Computed properties of Y4Ge2N (I4/mmm)

The starting structure is a calculated one from the Alexandria database (agm001075177).

Structure relaxed by r2SCAN in our DFT code. Also run on that structure: the hybrid HSE06 (our DFT code). Relaxed separately: PBEsol (our DFT code) and the machine-learned potential SevenNet-0.

Computing times, on virtual CPUs of a shared AMD EPYC server
Method | k-points | One run
r2SCAN (our DFT code) | 9×9×9 | 59 s on 1 CPU
r2SCAN (VASP) | 9×9×9 | not given
PBEsol (our DFT code) | 9×9×9 | 38 s on 1 CPU
r2SCAN+rVV10 (our DFT code) | 9×9×9 | 44 s on 1 CPU
TM (VASP) | 9×9×9 | not given
HSE06 (our DFT code) | 9×9×9 | 95 s on 16 CPUs
SevenNet-0 | n/a | under 1 s on 1 CPU
One run is the wall time to compute the 7-atom cell from scratch, at fixed geometry with those k-points, plus any analysis of its bands, orbitals and charges, which differs between methods.

HSE06 tends to make a metal's bands too wide and its moments too large, so a GGA is often nearer to measurement. The density of states is a broadened average over interpolated bands, and can be 20% or more from the value at the Fermi level itself.

The crystal is tetragonal, I4/mmm (No. 139), with a = 4.575 Å, c = 15.266 Å. Its sites are N 2a (0, 0, 0); Ge 4e (0, 0, 0.3617); Y 4c (0, 1/2, 0), 4e (0, 0, 0.1696).

Property | Method and value
Formation energy (eV/atom) | r2SCAN gives −1.173, PBEsol gives −1.085, SevenNet-0 gives −1.078
Volume per atom (Å³) | r2SCAN gives 22.82, PBEsol gives 22.19, SevenNet-0 gives 22.77
Bulk modulus (GPa) | PBEsol gives 89, SevenNet-0 gives 88
Density of states at E_F (states/eV per atom) | r2SCAN gives 0.70, HSE06 gives 0.62, PBEsol gives 0.71
Shear modulus (GPa) | PBEsol gives 50, SevenNet-0 gives 32
Debye temperature from elasticity (K) | PBEsol gives 354, SevenNet-0 gives 290
Highest phonon at Γ (cm⁻¹) | PBEsol gives 500, SevenNet-0 gives 294

It has no band gap in r2SCAN, and the states at the Fermi level are mainly Y d. It has none in HSE06 either.

At 0 K, PBEsol finds no imaginary vibration at the zone centre, though SevenNet-0 finds it unstable, with imaginary vibration at the zone centre (down to 82i cm⁻¹).